Relaxed structures: IrSn2

In IrSn2, one Ir atom in 8 was replaced by Na, Sc or Zr. All runs used one cell of 24 atoms, in which the atoms and the lattice relaxed.

IrSn2 (Fm-3m), relaxed in HSEsol:
{"group": "Fm-3m", "cell": {"a": 6.294}, "sites": [["Ir", "4a", 0, 0, 0], ["Sn", "8c", 0.25, 0.25, 0.25]]}

Na substituting for Ir in IrSn2 (Fm-3m), 1 in 8, relaxed in r2SCAN:
{"group": "Fm-3m", "cell": {"a": 12.885}, "sites": [["Ir", "4b", 0, 0, 0.5], ["Ir", "24d", 0, 0.25, 0.25], ["Na", "4a", 0, 0, 0], ["Sn", "32f", 0.1238, 0.1238, 0.3762], ["Sn", "32f", 0.1324, 0.1324, 0.1324]]}

Na substituting for Ir in IrSn2 (Fm-3m), 1 in 8, relaxed in PBEsol:
{"group": "Fm-3m", "cell": {"a": 12.845}, "sites": [["Ir", "4b", 0, 0, 0.5], ["Ir", "24d", 0, 0.25, 0.25], ["Na", "4a", 0, 0, 0], ["Sn", "32f", 0.1238, 0.1238, 0.3762], ["Sn", "32f", 0.1324, 0.1324, 0.1324]]}

Na substituting for Ir in IrSn2 (Fm-3m), 1 in 8, relaxed in HSE06:
{"group": "Fm-3m", "cell": {"a": 12.84}, "sites": [["Ir", "4b", 0, 0, 0.5], ["Ir", "24d", 0, 0.25, 0.25], ["Na", "4a", 0, 0, 0], ["Sn", "32f", 0.1236, 0.1236, 0.3764], ["Sn", "32f", 0.1329, 0.1329, 0.1329]]}

Na substituting for Ir in IrSn2 (Fm-3m), 1 in 8, relaxed in HSEsol:
{"group": "Fm-3m", "cell": {"a": 12.737}, "sites": [["Ir", "4b", 0, 0, 0.5], ["Ir", "24d", 0, 0.25, 0.25], ["Na", "4a", 0, 0, 0], ["Sn", "32f", 0.1237, 0.1237, 0.3763], ["Sn", "32f", 0.1327, 0.1327, 0.1327]]}

Sc substituting for Ir in IrSn2 (Fm-3m), 1 in 8, relaxed in r2SCAN:
24
Lattice="0.0321 6.42 6.4407 6.4729 0 6.4729 6.4419 6.4211 0.0309" pbc="T T T"
Sc 6.49 6.426 0.108
Sn 4.64 4.723 1.617
Sn 1.82 1.526 1.85
Ir 6.434 3.401 3.188
Ir 6.435 9.453 3.188
Ir 9.91 6.426 3.528
Sn 1.591 4.723 4.669
Sn 4.791 4.917 4.819
Sn 4.792 7.934 4.819
Sn 4.859 1.842 4.886
Sn 8.096 4.824 4.942
Sn 8.095 8.027 4.943
Ir 3.161 3.398 6.462
Ir 6.455 6.425 6.483
Ir 3.16 9.45 6.462
Sn 8.015 4.741 8.043
Sn 8.016 8.11 8.043
Sn 4.915 4.824 8.123
Sn 4.915 8.026 8.123
Sn 11.114 8.128 8.091
Sn 8.295 11.325 8.321
Ir 9.568 6.425 9.595
Sn 8.062 8.127 11.141
Sn 11.332 11.009 11.36

Sc substituting for Ir in IrSn2 (Fm-3m), 1 in 8, relaxed in PBEsol:
24
Lattice="0.0194 6.3954 6.4141 6.4334 0 6.4334 6.415 6.3963 0.0185" pbc="T T T"
Sc 6.453 6.401 0.086
Sn 4.63 4.715 1.606
Sn 1.791 1.527 1.82
Ir 6.403 3.374 3.168
Ir 6.403 9.428 3.168
Ir 9.848 6.401 3.48
Sn 1.579 4.714 4.658
Sn 4.766 4.891 4.794
Sn 4.766 7.91 4.793
Sn 4.83 1.825 4.857
Sn 8.053 4.807 4.901
Sn 8.053 7.995 4.901
Ir 3.14 3.373 6.431
Ir 6.414 6.401 6.442
Ir 3.14 9.427 6.43
Sn 7.97 4.726 7.998
Sn 7.97 8.075 7.998
Sn 11.063 8.087 8.04
Sn 4.873 4.806 8.081
Sn 4.873 7.995 8.081
Sn 8.226 11.275 8.253
Ir 9.52 6.401 9.548
Sn 8.012 8.086 11.091
Sn 11.263 10.976 11.291

Sc substituting for Ir in IrSn2 (Fm-3m), 1 in 8, relaxed in HSE06:
24
Lattice="0.038 6.4075 6.4155 6.4535 0 6.4535 6.4139 6.4059 0.0396" pbc="T T T"
Sc 6.467 6.411 0.121
Sn 4.613 4.704 1.614
Sn 1.827 1.513 1.856
Ir 6.409 3.4 3.181
Ir 6.408 9.421 3.181
Ir 9.887 6.411 3.541
Sn 1.583 4.705 4.643
Sn 4.775 4.914 4.804
Sn 4.774 7.909 4.805
Sn 4.841 1.854 4.871
Sn 8.066 4.814 4.936
Sn 8.066 8.009 4.936
Ir 3.151 3.402 6.438
Ir 3.15 9.423 6.439
Ir 6.436 6.412 6.467
Sn 7.989 4.725 8.018
Sn 7.988 8.098 8.019
Sn 4.906 4.814 8.096
Sn 4.906 8.009 8.096
Sn 11.066 8.118 8.067
Sn 8.28 11.31 8.311
Ir 9.531 6.412 9.562
Sn 8.038 8.119 11.097
Sn 11.294 10.969 11.325

Sc substituting for Ir in IrSn2 (Fm-3m), 1 in 8, relaxed in HSEsol:
24
Lattice="0.0401 6.3457 6.3624 6.4025 0 6.4025 6.3648 6.3482 0.0376" pbc="T T T"
Sc 6.429 6.353 0.13
Sn 4.571 4.663 1.589
Sn 1.825 1.49 1.851
Ir 6.358 3.383 3.148
Ir 6.36 9.323 3.146
Ir 9.828 6.353 3.529
Sn 1.563 4.662 4.597
Sn 4.816 1.843 4.843
Sn 4.732 4.873 4.759
Sn 4.733 7.831 4.758
Sn 8.009 4.769 4.898
Sn 8.009 7.936 4.898
Ir 3.12 3.381 6.386
Ir 6.384 6.352 6.41
Ir 3.122 9.32 6.384
Sn 7.921 4.675 7.947
Sn 7.921 8.029 7.947
Sn 4.872 4.768 8.035
Sn 4.872 7.935 8.035
Sn 10.974 8.042 7.992
Sn 8.228 11.214 8.253
Ir 9.446 6.352 9.472
Sn 7.965 8.041 11
Sn 11.22 10.861 11.244

Zr substituting for Ir in IrSn2 (Fm-3m), 1 in 8, relaxed in r2SCAN:
24
Lattice="-0.0033 6.4505 6.4505 6.3813 -0.0035 6.4507 6.3813 6.4507 -0.0035" pbc="T T T"
Sn 4.7 4.571 1.528
Sn 1.665 1.532 1.875
Ir 6.373 3.222 3.223
Ir 9.694 6.45 3.546
Sn 1.664 4.92 4.569
Sn 4.783 4.926 4.755
Sn 4.784 7.973 4.755
Sn 4.7 1.876 4.918
Sn 7.961 4.758 4.924
Sn 7.959 8.141 4.922
Ir 3.048 3.552 6.448
Ir 6.371 6.449 6.447
Zr 12.754 6.445 6.447
Ir 3.049 9.349 6.445
Sn 7.959 4.756 7.969
Sn 7.959 8.141 7.97
Sn 11.078 8.326 7.976
Sn 4.783 4.927 8.14
Sn 4.782 7.971 8.138
Sn 8.042 11.367 8.325
Ir 9.694 6.447 9.344
Ir 12.752 9.673 9.67
Sn 8.042 7.977 11.02
Sn 11.078 11.02 11.363

Zr substituting for Ir in IrSn2 (Fm-3m), 1 in 8, relaxed in PBEsol:
24
Lattice="-0.0011 6.4242 6.4242 6.3591 -0.0008 6.4239 6.3591 6.4239 -0.0008" pbc="T T T"
Sn 4.69 4.566 1.525
Sn 1.652 1.528 1.856
Ir 6.351 3.211 3.21
Ir 9.656 6.424 3.523
Sn 1.652 4.897 4.564
Sn 4.766 4.904 4.739
Sn 4.766 7.944 4.739
Sn 4.689 1.858 4.894
Sn 7.934 4.742 4.902
Sn 7.934 8.106 4.901
Ir 3.044 3.526 6.422
Ir 6.35 6.424 6.422
Zr 12.71 6.423 6.421
Ir 3.045 9.322 6.421
Sn 7.934 4.741 7.941
Sn 7.934 8.106 7.941
Sn 11.048 8.282 7.948
Sn 4.766 4.904 8.104
Sn 4.766 7.943 8.104
Sn 8.011 11.32 8.28
Ir 9.656 6.423 9.319
Ir 12.709 9.635 9.633
Sn 8.011 7.951 10.987
Sn 11.048 10.989 11.317

Zr substituting for Ir in IrSn2 (Fm-3m), 1 in 8, relaxed in HSE06:
24
Lattice="-0.0024 6.4271 6.4271 6.3455 -0.0042 6.4289 6.3455 6.4289 -0.0042" pbc="T T T"
Sn 4.673 4.54 1.514
Sn 1.657 1.518 1.885
Ir 6.337 3.211 3.211
Ir 9.648 6.429 3.555
Sn 1.657 4.91 4.537
Sn 4.758 4.912 4.732
Sn 4.759 7.941 4.731
Sn 4.671 1.885 4.909
Sn 7.915 4.734 4.911
Sn 7.912 8.119 4.909
Ir 3.021 3.559 6.426
Ir 6.336 6.425 6.424
Zr 12.682 6.424 6.423
Ir 3.024 9.295 6.421
Sn 7.914 4.732 7.937
Sn 7.914 8.118 7.938
Sn 11.015 8.313 7.939
Sn 4.758 4.912 8.118
Sn 4.756 7.939 8.116
Sn 7.999 11.336 8.31
Ir 9.651 6.424 9.291
Ir 12.681 9.639 9.635
Sn 8 7.94 10.965
Sn 11.014 10.965 11.331

Zr substituting for Ir in IrSn2 (Fm-3m), 1 in 8, relaxed in HSEsol:
24
Lattice="0.002 6.3821 6.3821 6.2944 0.003 6.381 6.2944 6.381 0.003" pbc="T T T"
Sn 4.637 4.499 1.497
Sn 1.641 1.498 1.88
Ir 6.286 3.191 3.191
Ir 9.579 6.382 3.553
Sn 1.642 4.883 4.497
Sn 4.722 4.885 4.695
Sn 4.722 7.879 4.696
Sn 4.634 1.884 4.88
Sn 7.851 4.697 4.883
Sn 7.852 8.068 4.884
Ir 2.994 3.555 6.379
Ir 6.287 6.383 6.381
Zr 12.58 6.386 6.38
Ir 2.995 9.211 6.382
Sn 7.853 4.699 7.878
Sn 7.852 8.069 7.879
Sn 10.932 8.267 7.881
Sn 4.721 4.886 8.065
Sn 4.723 7.881 8.067
Sn 7.937 11.267 8.265
Ir 9.58 6.385 9.209
Ir 12.581 9.575 9.573
Sn 7.94 7.884 10.879
Sn 10.933 10.883 11.266
